Trigonal Cs4ZrGeCl12 from first principles

Cs4ZrGeCl12 was built from Cs4TiGeCl12 (R-3m; itself made from Cs2GeCl6 by substitution) by replacing Ti by Zr.

Structure relaxed by PBEsol in a DFT program. Also run on that structure: the hybrid HSE06. Relaxed separately: the machine-learned potential PET-OMat-S.

Computing times, on virtual CPUs of a shared Intel Xeon (Granite Rapids) server
Method | k-points | One run
PBEsol | 3×3×3 | 73 s on 1 CPU
HSE06 | 2×2×2 | 2 min on 6 CPUs
PET-OMat-S | n/a | under 1 s on 1 CPU
One run is the wall time to compute the 18-atom cell from scratch, at fixed geometry with those k-points, plus any analysis of its bands, orbitals and charges, which differs between methods.

The crystal is trigonal (R-3m). Its primitive cell in extended XYZ format, in Å:
18
Lattice="-3.6413 6.3069 0 3.6413 6.3069 0 -3.6413 -2.1023 -11.8558" pbc="T T T"
Cl -1.739 7.405 -7.35
Cl -3.641 8.624 -10.52
Cl -3.641 4.111 -7.35
Cl -5.648 5.148 -10.52
Cl -1.635 5.148 -10.52
Cl -1.902 1.098 -7.35
Cl 2.007 5.363 -1.336
Cl 0 6.401 -4.505
Cl 0 1.888 -1.336
Cl -1.902 3.107 -4.505
Cl -1.739 9.413 -4.505
Cl -2.007 5.363 -1.336
Zr -3.641 2.102 -5.928
Ge 0 0 0
Cs 0 4.205 -7.438
Cs -3.641 2.102 -10.407
Cs 0 8.409 -1.449
Cs -3.641 6.307 -4.418

Zr has 6 Cl at 2.46 Å; Ge has 6 Cl at 2.31 Å.

Property | Method and value
Band gap (eV) | PBEsol gives 2.56, HSE06 gives 3.97
Formation energy (eV/atom) | PBEsol gives −1.798, PET-OMat-S gives −1.910
Volume per atom (Å³) | PBEsol gives 30.25, PET-OMat-S gives 33.84
Mean static permittivity | PBEsol gives 6.4
Bulk modulus (GPa) | PBEsol gives 11, PET-OMat-S gives 9
Harmonic-mean electron mass (m_e) | PBEsol gives 1.092
Mean electronic permittivity | PBEsol gives 3.03

In PBEsol the gap is direct; the valence edge is mainly Cl p; the conduction edge is mainly Cl p and Ge s.

At 0 K, PBEsol finds no imaginary vibration at the zone centre.